Computed properties of CaPtSiGe2 (I4mm)

The starting structure is a calculated one from the Open Quantum Materials Database.

How was it computed?
Our DFT code relaxed the cell in r2SCAN, with our DFT code's soft PAW datasets, plane waves to 500 eV, Gaussian smearing of 0.1 eV. A copy was also relaxed with PBEsol (our DFT code).

Computing times, on virtual CPUs of a shared AMD EPYC server
Method | k-points | One run
r2SCAN (our DFT code) | 9×9×9 | 48 s on 1 CPU
PBEsol (our DFT code) | 9×9×9 | 30 s on 1 CPU
MS2 (GPAW) | 9×9×9 | not given
MS0 (VASP) | 9×9×9 | not given
HSE06 (our DFT code) | 7×7×7 | 45 s on 4 CPUs
One run is the wall time to compute the 5-atom cell from scratch, at fixed geometry with those k-points, plus any analysis of its bands, orbitals and charges, which differs between methods.

The plasma energy is the unscreened one, from the bands' slopes on the Fermi surface, which was sampled on a fine grid of its own, and not on the k-mesh. It is not the plasmon's energy, which is shifted by transitions between bands. Among metals that have been measured, Drude fits to optical data mostly come within 10% of such values for simple and noble metals. They are up to about 40% lower for transition metals and their compounds, and lower still for strongly correlated ones. The mean over directions is a root mean square. Spin-orbit coupling can matter with Pt: in tests on metals with 5d elements, it lowered the plasma energy by 5% typically and 17% at most. The resistivity is only the part that phonons cause in a perfect, ordered crystal, by the Boltzmann equation with harmonic phonons and no thermal expansion. In tests, half of 74 compounds measured 1.1 to 2 times r2SCAN's value, or 1.2 to 2.1 times PBEsol's, in part from their defects. A quarter measured more, carbides often several times as much, and a few about a third less than was computed. Spin-orbit coupling is left out, and can matter with Pt: in tests with Ta, W, Re, Ir and Pt, leaving it out put the resistivity 4 to 36% low. The mean over directions is the inverse of the mean conductivity, and is near a polycrystal's value.

What does the calculation predict?
Method | Formation energy (eV/atom) | Volume per atom (Å³) | Resistivity from phonons at 300 K (mean over directions), in μΩ cm | Drude plasma energy (mean over directions), in eV
r2SCAN | −0.614 | 19.00 | 22.6 | 5.08
PBEsol | −0.641 | 18.76 | 20.8 | 4.98

It has no band gap in r2SCAN. It has none in HSE06 either.

What is known of its stability?
At 0 K, r2SCAN finds no imaginary vibration in a supercell of 135 atoms.

Where are the atoms?
The crystal is tetragonal, I4mm (No. 107), with a = 4.378 Å, c = 9.913 Å. Its sites are Si 2a (0, 0, 0.401); Ca 2a (0, 0, 0.001); Ge 4b (0, 1/2, 0.259); Pt 2a (0, 0, 0.635).